Relaxed structures: CsKMgPb

In CsKMgPb, every K atom was replaced by Na or Rb. Each began in the structure of CsKMgPb, and the atoms and the lattice relaxed within its symmetry.

CsNaMgPb (Ama2), unstable to distortion according to a learned potential, relaxed in PBEsol (VASP):
{"group": "Ama2", "cell": {"a": 6.63, "b": 8.828, "c": 10.863}, "sites": [["Cs", "4b", 0.25, 0.3576, 0.5013], ["Mg", "4a", 0, 0, 0.3261], ["Na", "4b", 0.25, 0.3612, 0.1455], ["Pb", "4b", 0.25, 0.239, 0.8424]]}

CsRbMgPb (Ama2), relaxed in PBEsol (VASP):
{"group": "Ama2", "cell": {"a": 6.791, "b": 8.999, "c": 11.746}, "sites": [["Cs", "4b", 0.25, 0.3607, 0.4986], ["Mg", "4a", 0, 0, 0.3261], ["Pb", "4b", 0.25, 0.2468, 0.833], ["Rb", "4b", 0.25, 0.3611, 0.1576]]}

CsRbMgPb (Ama2), held on the lattice of CsKMgPb, relaxed in r2SCAN (VASP):
{"group": "Ama2", "cell": {"a": 6.79, "b": 9.053, "c": 11.697}, "sites": [["Cs", "4b", 0.25, 0.3647, 0.4975], ["Mg", "4a", 0, 0, 0.3267], ["Pb", "4b", 0.25, 0.2517, 0.8322], ["Rb", "4b", 0.25, 0.3639, 0.1589]]}

CsRbMgPb (Ama2), held on the lattice of CsKMgPb, relaxed in PBEsol (VASP):
{"group": "Ama2", "cell": {"a": 6.708, "b": 8.943, "c": 11.516}, "sites": [["Cs", "4b", 0.25, 0.362, 0.4989], ["Mg", "4a", 0, 0, 0.3261], ["Pb", "4b", 0.25, 0.2452, 0.8329], ["Rb", "4b", 0.25, 0.3625, 0.1574]]}
